Relaxed structures: CaMn4Al8

One point defect at a time was put into CaMn4Al8: Al vacancy (14-fold site); Al vacancy (12-fold site); Ca-on-Al antisite (12-fold site). The perfect cell has 26 atoms. Its lattice was held, and the atoms relaxed.

CaMn4Al8 (Immm), not the ground state, relaxed in r2SCAN (doubtful):
{"group": "Immm", "cell": {"a": 4.885, "b": 8.779, "c": 8.779}, "sites": [["Al", "4g", 0, 0.3413, 0], ["Al", "4h", 0, 0.278, 0.5], ["Al", "4i", 0, 0, 0.3411], ["Al", "4j", 0, 0.5, 0.2779], ["Ca", "2a", 0, 0, 0], ["Mn", "8k", 0.25, 0.25, 0.25]]}

CaMn4Al8 (started in Immm), not the ground state, relaxed in PBEsol (doubtful):
{"group": "I4/mmm", "cell": {"a": 8.733, "c": 4.903}, "sites": [["Al", "8i", 0, 0.3389, 0], ["Al", "8j", 0, 0.2213, 0.5], ["Ca", "2a", 0, 0, 0], ["Mn", "8f", 0.25, 0.25, 0.25]]}

A neutral Al vacancy (14-fold site) in CaMn4Al8 (Immm), 26-atom cell, spin-polarized, relaxed in r2SCAN (doubtful):
25
Lattice="-4.3897 4.3897 2.4425 4.3897 4.3897 2.4425 4.3897 4.3897 -7.3276" pbc="T T T"
Al 2.413 4.375 -4.882
Al 4.378 6.348 -4.889
Mn 2.19 6.571 -3.665
Mn 6.568 6.589 -3.67
Mn 6.563 10.943 -3.669
Al 2.027 8.785 -2.494
Al 1.38 4.39 -2.443
Al -0.007 6.811 -2.448
Al 4.403 7.39 -2.437
Al 4.382 10.162 -2.441
Mn 2.19 2.209 -1.221
Mn -2.194 6.577 -1.212
Mn 2.196 6.592 -1.231
Al -0.007 3.007 -0.001
Al 2.413 4.405 -0.004
Al 0.013 5.779 -0.006
Al 4.382 6.358 0.006
Ca 0.016 8.779 0
Al 2.993 8.779 0
Mn 2.173 2.226 1.226
Mn 2.179 6.58 1.227
Ca -4.339 4.39 2.443
Al 1.373 4.39 2.443
Al -0.012 6.821 2.447
Al 2.027 8.773 2.494

A neutral Al vacancy (14-fold site) in CaMn4Al8 (Immm), 26-atom cell, spin-polarized, relaxed in PBEsol (doubtful):
25
Lattice="-4.3664 4.3664 2.4517 4.3664 4.3664 2.4517 4.3664 4.3664 -7.3552" pbc="T T T"
Al 2.417 4.354 -4.893
Al 4.353 6.354 -4.898
Mn 2.168 6.53 -3.696
Mn 6.516 6.555 -3.623
Mn 6.504 10.871 -3.649
Al 1.402 4.366 -2.452
Al 2.013 8.745 -2.509
Al 0.007 6.796 -2.447
Al 4.346 7.322 -2.43
Al 4.326 10.146 -2.43
Mn 6.536 6.536 -1.269
Mn 2.168 2.202 -1.208
Mn 2.17 6.563 -1.183
Al -0.041 2.953 -0.022
Al 2.417 4.379 -0.01
Al -0.021 5.777 -0.022
Al 4.373 6.303 -0.005
Ca 0.019 8.733 0
Al 2.956 8.733 0
Mn 2.138 2.229 1.198
Mn 2.149 6.544 1.172
Al -0.013 6.745 2.446
Ca -4.236 4.366 2.452
Al 1.49 4.366 2.452
Al 2.013 8.72 2.509

A neutral Al vacancy (12-fold site) in CaMn4Al8 (Immm), 26-atom cell, spin-polarized, relaxed in r2SCAN (doubtful):
25
Lattice="-4.3897 4.3897 2.4425 4.3897 4.3897 2.4425 4.3897 4.3897 -7.3276" pbc="T T T"
Mn 2.202 6.575 -6.108
Al 2.411 4.39 -4.885
Al 4.378 6.34 -4.877
Al 2.987 8.766 -4.883
Al 5.744 8.767 -4.886
Mn 2.202 2.205 -3.662
Mn 2.188 6.586 -3.656
Mn 6.577 6.583 -3.672
Al -0.012 6.829 -2.451
Al 4.398 7.393 -2.455
Al 1.354 4.402 -2.441
Ca 4.362 4.383 -2.391
Al 1.965 8.779 -2.443
Al 4.398 10.166 -2.43
Mn 2.217 2.273 -1.203
Mn 2.204 6.539 -1.213
Al 0.004 3.031 0.014
Al 0.004 5.749 -0.014
Al 4.417 6.376 -0.006
Al 2.987 8.793 -0.002
Mn 2.204 2.241 1.213
Mn 2.217 6.506 1.203
Ca 4.362 4.397 2.391
Al 0.027 6.793 2.449
Al 1.994 8.779 2.443

A neutral Al vacancy (12-fold site) in CaMn4Al8 (Immm), 26-atom cell, spin-polarized, relaxed in PBEsol (doubtful):
25
Lattice="-4.3664 4.3664 2.4517 4.3664 4.3664 2.4517 4.3664 4.3664 -7.3552" pbc="T T T"
Al 2.377 4.366 -4.903
Al 4.377 6.293 -4.913
Al 2.967 8.701 -4.906
Mn 2.173 6.532 -3.719
Mn 6.541 10.912 -3.668
Mn 6.539 6.567 -3.637
Al 4.335 7.312 -2.453
Al 1.951 8.733 -2.452
Al 4.335 10.153 -2.45
Al 0.01 6.806 -2.442
Al 1.458 4.372 -2.308
Mn 6.541 6.553 -1.236
Mn 2.17 6.594 -1.149
Al 0.015 2.985 0.006
Al 0.015 5.747 -0.006
Al 4.367 6.325 0.001
Ca -0.004 8.72 0.033
Al 2.967 8.765 0.002
Mn 2.164 6.597 1.19
Mn -2.203 6.502 1.262
Al 1.458 4.36 2.308
Ca 4.363 4.379 2.418
Al 0.001 6.775 2.451
Al 1.977 8.733 2.452
Mn -2.196 6.505 3.601

A neutral Ca-on-Al antisite (12-fold site) in CaMn4Al8 (Immm), 26-atom cell, spin-polarized, relaxed in r2SCAN (doubtful):
26
Lattice="-4.3897 4.3897 2.4425 4.3897 4.3897 2.4425 4.3897 4.3897 -7.3276" pbc="T T T"
Al 2.44 4.39 -4.885
Al 4.38 6.33 -4.873
Al 2.967 8.719 -4.902
Al 5.734 8.73 -4.79
Ca 0.03 8.782 -4.829
Mn 2.2 2.222 -3.663
Mn 2.197 6.575 -3.663
Mn 6.587 6.594 -3.665
Mn 6.59 10.947 -3.665
Mn 2.174 10.9 -3.648
Al 1.344 4.439 -2.538
Al -0.01 6.839 -2.455
Al 4.401 7.385 -2.476
Al 1.993 8.779 -2.443
Al 4.401 10.174 -2.409
Mn 2.174 6.659 -1.237
Ca 0.03 8.776 -0.056
Al -0.041 3.013 0.041
Ca 2.645 4.39 0
Al -0.041 5.766 -0.041
Al 4.418 6.552 -0.005
Al 2.967 8.839 0.017
Mn -2.209 6.518 1.216
Mn 2.18 6.651 1.227
Al 0.028 6.617 2.447
Al 1.876 8.779 2.443

A neutral Ca-on-Al antisite (12-fold site) in CaMn4Al8 (Immm), 26-atom cell, spin-polarized, relaxed in PBEsol (doubtful):
26
Lattice="-4.3664 4.3664 2.4517 4.3664 4.3664 2.4517 4.3664 4.3664 -7.3552" pbc="T T T"
Mn 2.18 6.535 -6.111
Al 2.477 4.366 -4.903
Al 4.374 6.259 -4.9
Ca 0.038 8.727 -4.864
Al 2.962 8.652 -4.919
Al 5.738 8.674 -4.797
Mn 2.182 6.539 -3.707
Mn 2.159 10.795 -3.713
Mn 6.548 6.56 -3.648
Al 1.371 4.425 -2.558
Al 0.008 6.84 -2.456
Al 4.357 7.325 -2.488
Al 1.956 8.733 -2.452
Al 4.357 10.14 -2.416
Mn 6.547 6.564 -1.244
Mn 2.159 6.671 -1.19
Al -0.05 2.95 0.043
Ca 2.562 4.366 0
Al -0.05 5.783 -0.043
Al 4.406 6.503 -0.001
Ca 0.038 8.738 -0.04
Al 2.962 8.813 0.016
Mn 2.156 6.682 1.178
Mn -2.21 6.417 1.273
Al 0.039 6.596 2.452
Al 1.864 8.733 2.452
